Relaxed structures: Ge2InGaTe5

In Ge2InGaTe5 at 3 GPa, every In atom was replaced by Sc or Bi. Each began in the structure of Ge2InGaTe5, and the atoms and the lattice relaxed at 3 GPa within its symmetry.

Ge2ScGaTe5 (P3m1), at 3 GPa, relaxed in rVV10:
{"group": "P3m1", "cell": {"a": 4.095, "c": 17.007}, "sites": [["Ga", "1a", 0, 0, 0.3358], ["Ge", "1b", "1/3", "2/3", 0.8993], ["Ge", "1c", "2/3", "1/3", 0.1159], ["Sc", "1a", 0, 0, 0.6747], ["Te", "1a", 0, 0, 0.9941], ["Te", "1b", "1/3", "2/3", 0.2087], ["Te", "1b", "1/3", "2/3", 0.5785], ["Te", "1c", "2/3", "1/3", 0.4141], ["Te", "1c", "2/3", "1/3", 0.7788]]}

Ge2BiGaTe5 (P3m1), at 3 GPa, relaxed in rVV10:
{"group": "P3m1", "cell": {"a": 4.218, "c": 16.657}, "sites": [["Bi", "1a", 0, 0, 0.6716], ["Ga", "1a", 0, 0, 0.3247], ["Ge", "1b", "1/3", "2/3", 0.9037], ["Ge", "1c", "2/3", "1/3", 0.1124], ["Te", "1a", 0, 0, 0.007], ["Te", "1b", "1/3", "2/3", 0.2112], ["Te", "1b", "1/3", "2/3", 0.5605], ["Te", "1c", "2/3", "1/3", 0.4069], ["Te", "1c", "2/3", "1/3", 0.802]]}
